Trigonal BaIrAs2 from first principles

This crystal was built from BaRhAs2 (R-3m) by replacing Rh by Ir.

Method
We optimised the atoms and lattice with plane-wave r2SCAN, keeping the symmetry. For comparison we relaxed it with the hybrid HSE06.

Computing times, on virtual CPUs of a shared AMD EPYC server
Method | k-points | One run
r2SCAN | 10×10×10 | 55 s on 1 CPU
r2SCAN+SOC | 10×10×10 | 1.7 min on 1 CPU
HSE06 | 8×8×8 | 45 s on 4 CPUs
One run is the wall time to compute the 4-atom cell from scratch, at fixed geometry with those k-points, plus any analysis of its bands, orbitals and charges, which differs between methods.

The plasma energy is the unscreened one, from the bands' slopes on the Fermi surface, which was sampled on a fine grid of its own, and not on the k-mesh. It is not the plasmon's energy, which is shifted by transitions between bands. Among metals that have been measured, Drude fits to optical data mostly come within 10% of such values for simple and noble metals. They are up to about 40% lower for transition metals and their compounds, and lower still for strongly correlated ones. The mean over directions is a root mean square. Spin-orbit coupling can matter with Ir: in tests on metals with 5d elements, it lowered the plasma energy by 5% typically and 17% at most. The resistivity is only the part that phonons cause in a perfect, ordered crystal, by the Boltzmann equation with harmonic phonons and no thermal expansion. In tests, half of 74 compounds measured 1.1 to 2 times r2SCAN's value, or 1.2 to 2.1 times PBEsol's, in part from their defects. A quarter measured more, carbides often several times as much, and a few about a third less than was computed. Spin-orbit coupling is left out, and can matter with Ir: in tests with Ta, W, Re, Ir and Pt, leaving it out put the resistivity 4 to 36% low. The mean over directions is the inverse of the mean conductivity, and is near a polycrystal's value. HSE06 tends to make a metal's bands too wide and its moments too large, so a GGA is often nearer to measurement.

Structure
The crystal is trigonal (R-3m). Its primitive cell in extended XYZ format, in Å:
4
Lattice="-4.1647 0 0 2.0823 -3.6067 0 2.0823 1.2022 6.0446" pbc="T T T"
As 0 0 3.909
As 0 -2.404 2.136
Ir 2.082 -1.202 3.022
Ba 0 0 0

Properties
Formation energy (eV/atom): r2SCAN gives −0.790, HSE06 gives −0.817
Volume per atom (Å³): r2SCAN gives 22.70, HSE06 gives 22.36
Resistivity from phonons at 300 K (mean over directions), in μΩ cm: r2SCAN gives 44.9
Drude plasma energy (mean over directions), in eV: r2SCAN gives 3.83

It has no band gap in r2SCAN, and the states at the Fermi level are mainly As p and Ir d. It has none in HSE06 either. PBEsol in a DFT program disagrees on the resistivity from phonons at 300 K (mean over directions), giving 31.7 μΩ cm.

Stability
At 0 K, r2SCAN finds no imaginary vibration in a supercell of 256 atoms.